Relaxed structures: LaC2

Films of LaC2 with (001) faces were cut to different thicknesses. Each has the bulk's composition, and bare surfaces. The in-plane lattice was held at the bulk's, and all atoms relaxed.

The (001) surface of LaC2 (I4/mmm), 6.5 Å film, relaxed in r2SCAN (VASP):
6
Lattice="3.95 0 0 0 3.95 0 0 0 17.5623" pbc="T T F"
C 0 0 6.549
La 1.975 1.975 7.224
C 0 0 7.84
C 1.975 1.975 9.723
La 0 0 10.339
C 1.975 1.975 11.013

The (001) surface of LaC2 (I4/mmm), 9.8 Å film, relaxed in r2SCAN (VASP):
9
Lattice="3.95 0 0 0 3.95 0 0 0 20.8282" pbc="T T F"
C 0 0 6.504
La 1.975 1.975 7.253
C 0 0 7.785
C 1.975 1.975 9.762
La 0 0 10.414
C 1.975 1.975 11.066
C 0 0 13.043
La 1.975 1.975 13.575
C 0 0 14.325

The (001) surface of LaC2 (I4/mmm), 13.1 Å film, relaxed in r2SCAN (VASP):
12
Lattice="3.95 0 0 0 3.95 0 0 0 24.0942" pbc="T T F"
C 0 0 6.511
La 1.975 1.975 7.224
C 0 0 7.794
C 1.975 1.975 9.728
La 0 0 10.416
C 1.975 1.975 11.023
C 0 0 13.071
La 1.975 1.975 13.678
C 0 0 14.366
C 1.975 1.975 16.3
La 0 0 16.87
C 1.975 1.975 17.583

The (001) surface of LaC2 (I4/mmm), 16.3 Å film, relaxed in r2SCAN (VASP):
15
Lattice="3.95 0 0 0 3.95 0 0 0 27.3601" pbc="T T F"
C 0 0 6.492
La 1.975 1.975 7.221
C 0 0 7.775
C 1.975 1.975 9.73
La 0 0 10.394
C 1.975 1.975 11.028
C 0 0 13.037
La 1.975 1.975 13.68
C 0 0 14.323
C 1.975 1.975 16.332
La 0 0 16.966
C 1.975 1.975 17.63
C 0 0 19.585
La 1.975 1.975 20.139
C 0 0 20.869
